Relaxed structures: LaYAl2O6

A uniaxial stress strained LaYAl2O6 along [0001]. Positive strain is tensile. The atoms and the rest of the lattice relaxed, so that the only stress is the imposed one.

LaYAl2O6 (R32), -0.8% uniaxial strain along [0001], relaxed in PBE (Quantum ESPRESSO):
{"group": "R32", "cell": {"a": 5.369, "c": 12.9}, "sites": [["Al", "6c", 0, 0, 0.2497], ["La", "3b", 0, 0, 0.5], ["O", "9d", 0, 0.4278, 0], ["O", "9e", 0, 0.5501, 0.5], ["Y", "3a", 0, 0, 0]]}

LaYAl2O6 (R32), -1.6% uniaxial strain along [0001], relaxed in PBE (Quantum ESPRESSO):
{"group": "R32", "cell": {"a": 5.378, "c": 12.796}, "sites": [["Al", "6c", 0, 0, 0.2497], ["La", "3b", 0, 0, 0.5], ["O", "9d", 0, 0.4276, 0], ["O", "9e", 0, 0.5507, 0.5], ["Y", "3a", 0, 0, 0]]}

LaYAl2O6 (R32), -2.4% uniaxial strain along [0001], relaxed in PBE (Quantum ESPRESSO):
{"group": "R32", "cell": {"a": 5.386, "c": 12.692}, "sites": [["Al", "6c", 0, 0, 0.2497], ["La", "3b", 0, 0, 0.5], ["O", "9d", 0, 0.4274, 0], ["O", "9e", 0, 0.5513, 0.5], ["Y", "3a", 0, 0, 0]]}

LaYAl2O6 (R32), -2.4% uniaxial strain along [0001], other dimensions held, relaxed in PBE (Quantum ESPRESSO):
{"group": "R32", "cell": {"a": 5.362, "c": 12.692}, "sites": [["Al", "6c", 0, 0, 0.2497], ["La", "3b", 0, 0, 0.5], ["O", "9d", 0, 0.4284, 0], ["O", "9e", 0, 0.5501, 0.5], ["Y", "3a", 0, 0, 0]]}
